Relaxed structures: Cd4Zn2S5Se

One point defect at a time was put into Cd4Zn2S5Se: S vacancy (site 3 of 5); H interstitial. The perfect cell has 24 atoms. Its lattice was held, and the atoms relaxed.

Cd4Zn2S5Se (P1), relaxed in PBE (VASP):
24
Lattice="-0.0033 4.1076 6.7324 0.0033 4.1076 -6.7324 -10.7085 -2.0538 0.0053" pbc="T T T"
S -8.45 2.053 -5.994
Cd -8.378 2.055 -3.416
Cd -4.712 4.108 -3.393
Cd -1.177 2.054 -3.28
S -5.97 2.054 -2.583
S -9.494 0.001 -2.388
S -9.494 4.108 -2.388
S -2.382 4.108 -2.372
Zn -9.505 -0.001 -0.022
Zn -2.396 -0.002 -0.015
Cd -5.964 2.054 -0.019
Zn -9.505 4.107 -0.022
Zn -2.396 4.106 -0.015
Cd -5.964 6.162 -0.019
S -8.453 2.053 0.739
S -4.631 0 0.778
Se -1.18 2.053 0.774
S -4.631 4.108 0.778
Se -1.18 6.16 0.774
Cd -8.382 2.055 3.316
Cd -4.716 4.108 3.34
Cd -1.18 2.054 3.452
S -5.974 2.054 4.15
S -2.386 4.108 4.361

A neutral S vacancy (site 3 of 5) in Cd4Zn2S5Se (P1), 24-atom cell, relaxed in PBE (VASP):
23
Lattice="-0.0033 4.1076 6.7324 0.0033 4.1076 -6.7324 -10.7085 -2.0538 0.0053" pbc="T T T"
Cd -7.793 2.074 -3.355
Cd -1.125 2.104 -3.291
Cd -5.016 3.589 -3.339
S -9.386 0.131 -2.423
S -9.464 3.987 -2.447
S -2.564 4.053 -2.424
Cd -5.997 6.163 -0.282
Zn -2.387 0.015 -0.079
Zn -9.47 4.133 -0.075
Zn -2.39 4.096 -0.062
Zn -9.458 -0.018 -0.046
S -8.383 6.161 0.723
Se -1.16 6.167 0.72
S -4.637 -0.101 0.759
Cd -5.931 2.049 0.759
S -8.471 2.061 0.769
Se -1.164 2.052 0.75
S -4.642 4.206 0.768
Cd -8.461 2.046 3.408
Cd -4.958 4.574 3.393
Cd -1.274 2.018 3.457
S -5.915 2.048 3.88
S -2.488 4.167 4.287

A neutral H interstitial in Cd4Zn2S5Se (P1), 24-atom cell, relaxed in PBE (VASP):
25
Lattice="-0.0033 4.1076 6.7324 0.0033 4.1076 -6.7324 -10.7085 -2.0538 0.0053" pbc="T T T"
Cd -4.713 4.094 -3.402
Cd -8.334 1.965 -3.275
Cd -1.216 2.049 -3.344
S -5.925 2.039 -2.539
S -9.571 -0.036 -2.375
S -9.498 4.053 -2.414
S -2.388 4.093 -2.386
Zn -9.634 0.279 -0.052
Zn -9.544 3.978 -0.065
Cd -5.799 6.082 -0.061
Zn -2.396 -0.007 -0.046
Cd -5.932 2.028 0.008
Zn -2.394 4.082 -0.036
H -8.746 -1.186 0.549
Se -1.189 6.146 0.726
S -4.619 -0.038 0.778
Se -1.237 2.045 0.783
S -8.408 2.092 0.788
S -4.574 4.043 0.808
S -8.193 5.669 0.901
Cd -8.399 2.04 3.37
Cd -1.193 2.037 3.448
Cd -4.705 4.091 3.355
S -5.977 2.038 4.14
S -2.374 4.098 4.348
